Ni6AgAl2 (Fmmm)

Ni6AgAl2 was derived from Pd6CuAl2 (Fmmm) by replacing Cu by Ag, then replacing Pd by Ni.

Our DFT code relaxed the cell in PBEsol, with our DFT code's soft PAW datasets, plane waves to 420 eV, Gaussian smearing of 0.1 eV. That geometry also served for the hybrid HSE12s (our DFT code). A copy was also relaxed with the hybrid HSE06 (our DFT code) and the machine-learned potential PET-OMat-S.

Computing times, on virtual CPUs of a shared AMD EPYC server
Method | k-points | One run
PBEsol (our DFT code) | 9×9×9 | 60 s on 1 CPU
r2SCAN (VASP) | 9×9×9 | not given
HSE12s (our DFT code) | 9×9×9 | 65 s on 12 CPUs
HSE06 (our DFT code) | 9×9×9 | 46 s on 12 CPUs
PET-OMat-S | n/a | under 1 s on 1 CPU
PBEsol+DMFT (w2dynamics) | 10×10×10 | not given
One run is the wall time to compute the 9-atom cell from scratch, at fixed geometry with those k-points, plus any analysis of its bands, orbitals and charges, which differs between methods. DMFT's k-points and times are for primitive cells, which can have fewer atoms, and one run covers its bands and all the iterations of its loop.

The properties listed below are for a state with no moment on Ni. HSE06 tends to make a metal's bands too wide and its moments too large, so a GGA is often nearer to measurement. HSE12s tends to make a metal's bands too wide and its moments too large, so a GGA is often nearer to measurement. HSE12s is a refit of the screened hybrid HSE06, with more exact exchange of half the range. The density of states is a broadened average over interpolated bands, and can be 20% or more from the value at the Fermi level itself.

The crystal is orthorhombic (Fmmm). Its primitive cell in fractional coordinates:
a, b, c = 3.74, 5.331, 5.909 Å; α, β, γ = 83.63°, 108.45°, 110.54°
Al 0.6623 0 0.3246
Al 0.3377 0 0.6754
Ag 0 0 0
Ni 0.6775 0.355 0
Ni 0.3225 0.645 0
Ni 0.6592 0.663 0.6554
Ni 0.3408 0.337 0.3446
Ni 0.9962 0.337 0.6554
Ni 0.0038 0.663 0.3446

At 0 K, PET-OMat-S finds no imaginary vibration in a supercell of 72 atoms.

Property | Method and value
Formation energy (eV/atom) | PBEsol gives −0.224, HSE06 gives −0.131, PET-OMat-S gives −0.211
Volume per atom (Å³) | PBEsol gives 11.63, HSE06 gives 11.76, PET-OMat-S gives 12.03
Bulk modulus (GPa) | PET-OMat-S gives 166
Density of states at E_F (states/eV per atom) | PBEsol gives 0.84, HSE06 gives 0.43, HSE12s gives 0.45

It has no band gap in PBEsol, and the states at the Fermi level are mainly Ni d. It has none in HSE12s or HSE06 either. The force field EAM has no result, as it relaxes the parent to another structure. Dynamical mean-field theory (PBEsol+DMFT in w2dynamics; U = 8.5 eV and J = 0.93 eV on Ni d) describes the paramagnet at 600 K. Such results depend on U and J. The paramagnet is a Fermi liquid. It has a mass enhancement of 1.6 and no large unscreened d moment.